Relaxed structures: Cd2Zn5Te7

In Cd2Zn5Te7, every Zn atom was replaced by Be, Mg, Mn or Hg. Each began in the structure of Cd2Zn5Te7, and the atoms and the lattice relaxed within its symmetry.

Cd2Be5Te7 (R3m), relaxed in PBEsol:
{"group": "R3m", "cell": {"a": 4.114, "c": 72.18}, "sites": [["Be", "3a", 0, 0, 0.0731], ["Be", "3a", 0, 0, 0.2177], ["Be", "3a", 0, 0, 0.6393], ["Be", "3a", 0, 0, 0.7839], ["Be", "3a", 0, 0, 0.9286], ["Cd", "3a", 0, 0, 0.3578], ["Cd", "3a", 0, 0, 0.5024], ["Te", "3a", 0, 0, 0.1068], ["Te", "3a", 0, 0, 0.2514], ["Te", "3a", 0, 0, 0.3961], ["Te", "3a", 0, 0, 0.5407], ["Te", "3a", 0, 0, 0.6727], ["Te", "3a", 0, 0, 0.8173], ["Te", "3a", 0, 0, 0.9622]]}

Cd2Mn5Te7 (R3m), spin-polarized, not the ground state, relaxed in PBEsol:
{"group": "R3m", "cell": {"a": 4.479, "c": 76.16}, "sites": [["Cd", "3a", 0, 0, 0.3573], ["Cd", "3a", 0, 0, 0.5006], ["Mn", "3a", 0, 0, 0.0717], ["Mn", "3a", 0, 0, 0.2149], ["Mn", "3a", 0, 0, 0.6417], ["Mn", "3a", 0, 0, 0.785], ["Mn", "3a", 0, 0, 0.9283], ["Te", "3a", 0, 0, 0.1073], ["Te", "3a", 0, 0, 0.2505], ["Te", "3a", 0, 0, 0.3941], ["Te", "3a", 0, 0, 0.5374], ["Te", "3a", 0, 0, 0.6769], ["Te", "3a", 0, 0, 0.8202], ["Te", "3a", 0, 0, 0.964]]}

Cd2Hg5Te7 (R3m), relaxed in r2SCAN:
{"group": "R3m", "cell": {"a": 4.649, "c": 79.53}, "sites": [["Cd", "3a", 0, 0, 0.3571], ["Cd", "3a", 0, 0, 0.4999], ["Hg", "3a", 0, 0, 0.0714], ["Hg", "3a", 0, 0, 0.2142], ["Hg", "3a", 0, 0, 0.6429], ["Hg", "3a", 0, 0, 0.7857], ["Hg", "3a", 0, 0, 0.9285], ["Te", "3a", 0, 0, 0.1072], ["Te", "3a", 0, 0, 0.25], ["Te", "3a", 0, 0, 0.3928], ["Te", "3a", 0, 0, 0.5356], ["Te", "3a", 0, 0, 0.6788], ["Te", "3a", 0, 0, 0.8216], ["Te", "3a", 0, 0, 0.9643]]}

Cd2Mn5Te7 (R3m), held on the lattice of Cd2Zn5Te7, spin-polarized, relaxed in r2SCAN:
{"group": "R3m", "cell": {"a": 4.404, "c": 76.03}, "sites": [["Cd", "3a", 0, 0, 0.3575], ["Cd", "3a", 0, 0, 0.5007], ["Mn", "3a", 0, 0, 0.0717], ["Mn", "3a", 0, 0, 0.2149], ["Mn", "3a", 0, 0, 0.6421], ["Mn", "3a", 0, 0, 0.7852], ["Mn", "3a", 0, 0, 0.9286], ["Te", "3a", 0, 0, 0.1071], ["Te", "3a", 0, 0, 0.2502], ["Te", "3a", 0, 0, 0.3938], ["Te", "3a", 0, 0, 0.5369], ["Te", "3a", 0, 0, 0.6771], ["Te", "3a", 0, 0, 0.8202], ["Te", "3a", 0, 0, 0.9639]]}

Cd2Mn5Te7 (R3m), held on the lattice of Cd2Zn5Te7, spin-polarized, relaxed in PBEsol:
{"group": "R3m", "cell": {"a": 4.368, "c": 75.318}, "sites": [["Cd", "3a", 0, 0, 0.4989], ["Cd", "3a", 0, 0, 0.6424], ["Mn", "3a", 0, 0, 0.0717], ["Mn", "3a", 0, 0, 0.215], ["Mn", "3a", 0, 0, 0.3585], ["Mn", "3a", 0, 0, 0.7847], ["Mn", "3a", 0, 0, 0.9282], ["Te", "3a", 0, 0, 0.0363], ["Te", "3a", 0, 0, 0.1801], ["Te", "3a", 0, 0, 0.3236], ["Te", "3a", 0, 0, 0.4624], ["Te", "3a", 0, 0, 0.6059], ["Te", "3a", 0, 0, 0.7495], ["Te", "3a", 0, 0, 0.8929]]}
